Computed properties of Y2PtAu (P4/mmm)

This crystal was built from Ca2PtAu (P4/mmm) by replacing Ca by Y.

r2SCAN: meta-GGA DFT (our DFT code), gave the structure
HSE06: hybrid DFT (our DFT code), relaxed for itself

Computing times, on virtual CPUs of a shared AMD EPYC server
Method | k-points | One run
r2SCAN (our DFT code) | 10×10×5 | 26 s on 1 CPU
SCAN (VASP) | 10×10×5 | not given
TM (VASP) | 10×10×5 | not given
HSE06 (our DFT code) | 8×8×4 | 38 s on 2 CPUs
HISS (our DFT code) | 8×8×4 | 42 s on 2 CPUs
One run is the wall time to compute the 4-atom cell from scratch, at fixed geometry with those k-points, plus any analysis of its bands, orbitals and charges, which differs between methods.

The plasma energy is the unscreened one, from the bands' slopes on the Fermi surface, which was sampled on a fine grid of its own, and not on the k-mesh. It is not the plasmon's energy, which is shifted by transitions between bands. Among metals that have been measured, Drude fits to optical data mostly come within 10% of such values for simple and noble metals. They are up to about 40% lower for transition metals and their compounds, and lower still for strongly correlated ones. The mean over directions is a root mean square. Spin-orbit coupling can matter with Au and Pt: in tests on metals with 5d elements, it lowered the plasma energy by 5% typically and 17% at most. The resistivity is only the part that phonons cause in a perfect, ordered crystal, by the Boltzmann equation with harmonic phonons and no thermal expansion. In tests, half of 74 compounds measured 1.1 to 2 times r2SCAN's value, or 1.2 to 2.1 times PBEsol's, in part from their defects. A quarter measured more, carbides often several times as much, and a few about a third less than was computed. Spin-orbit coupling is left out, and can matter with Au or Pt: in tests with Ta, W, Re, Ir and Pt, leaving it out put the resistivity 4 to 36% low. The mean over directions is the inverse of the mean conductivity, and is near a polycrystal's value. HSE06 tends to make a metal's bands too wide and its moments too large, so a GGA is often nearer to measurement.

The crystal is tetragonal (P4/mmm). Its primitive cell in POSCAR format:
Y2PtAu
1.0
3.5251 0 0
0 3.5251 0
0 0 7.1096
Y Pt Au
2 1 1
Direct
0 0 0.2386
0 0 0.7614
0.5 0.5 0
0.5 0.5 0.5

Method | Formation energy (eV/atom) | Volume per atom (Å³) | Resistivity from phonons at 300 K (mean over directions), in μΩ cm | Drude plasma energy (mean over directions), in eV
r2SCAN | −1.113 | 22.09 | 22.4 | 6.32
HSE06 | −1.119 | 22.15 | n/a | n/a

It has no band gap in r2SCAN. It has none in HSE06 or HISS either.

At 0 K, r2SCAN finds no imaginary vibration in a supercell of 128 atoms.